Relaxed structures: Cu2NiO3

Films of Cu2NiO3 with (010) faces were cut to different thicknesses. Each has the bulk's composition, and bare surfaces. Indices refer to the conventional cell of the ordered crystal (Pmmn). The in-plane lattice was held at the bulk's, and all atoms relaxed.

Cu2NiO3 (Pmmn), spin-polarized, not the ground state, relaxed in PBEsol:
{"group": "Pmmn", "origin": 2, "cell": {"a": 3.947, "b": 9.347, "c": 3.139}, "sites": [["Cu", "4e", 0.25, 0.5847, 0.8244], ["Ni", "2a", 0.25, 0.25, 0.642], ["O", "2b", 0.25, 0.75, 0.4757], ["O", "4e", 0.25, 0.1001, 0.1067]]}

The (010) surface of Cu2NiO3 (Pmmn), 4.7 Å film, spin-polarized, not the ground state, relaxed in PBEsol:
6
Lattice="3.1389 0 0 0 3.9473 0 0 0 16.0891" pbc="T T F"
Cu 0.383 1.974 6.626
O 0.382 0 6.811
Ni 1.952 0 8.045
O 1.951 1.974 8.045
O 0.382 0 9.278
Cu 0.383 1.974 9.463

The (010) surface of Cu2NiO3 (Pmmn), 9.3 Å film, spin-polarized, not the ground state, relaxed in PBEsol:
12
Lattice="3.1389 0 0 0 3.9473 0 0 0 20.7624" pbc="T T F"
Cu 0.412 1.974 6.653
O 0.486 0 6.809
Ni 2.017 0 8.037
O 1.849 1.974 8.137
O 0.277 0 9.409
Cu 0.649 1.974 9.635
Cu 2.489 0 11.127
O 2.862 1.974 11.354
O 1.29 0 12.626
Ni 1.122 1.974 12.725
O 2.653 1.974 13.953
Cu 2.727 0 14.109

The (010) surface of Cu2NiO3 (Pmmn), 14.0 Å film, spin-polarized, not the ground state, relaxed in PBEsol:
18
Lattice="3.1389 0 0 0 3.9473 0 0 0 25.4357" pbc="T T F"
Cu 0.411 1.974 6.641
O 0.474 0 6.808
Ni 2.004 0 8.044
O 1.821 1.974 8.14
O 0.266 0 9.441
Cu 0.594 1.974 9.611
Cu 2.528 0 11.161
O 2.77 1.974 11.324
O 1.447 0 12.718
Ni 1.085 1.974 12.718
O 2.77 1.974 14.111
Cu 2.528 0 14.274
Cu 0.594 1.974 15.825
O 0.266 0 15.995
O 1.821 1.974 17.296
Ni 2.004 0 17.392
O 0.474 0 18.628
Cu 0.411 1.974 18.795

The (010) surface of Cu2NiO3 (Pmmn), 18.7 Å film, spin-polarized, not the ground state, relaxed in PBEsol:
24
Lattice="3.1389 0 0 0 3.9473 0 0 0 30.109" pbc="T T F"
Cu 0.426 1.974 6.64
O 0.489 0 6.807
Ni 2.02 0 8.043
O 1.839 1.974 8.137
O 0.286 0 9.438
Cu 0.613 1.974 9.609
Cu 2.554 0 11.161
O 2.796 1.974 11.328
O 1.481 0 12.722
Ni 1.115 1.974 12.721
O 2.801 1.974 14.123
Cu 2.584 0 14.261
Cu 0.554 1.974 15.848
O 0.338 0 15.986
Ni 2.023 0 17.388
O 1.658 1.974 17.387
O 0.343 0 18.781
Cu 0.585 1.974 18.948
Cu 2.526 0 20.5
O 2.853 1.974 20.671
O 1.3 0 21.972
Ni 1.119 1.974 22.066
O 2.649 1.974 23.302
Cu 2.713 0 23.469
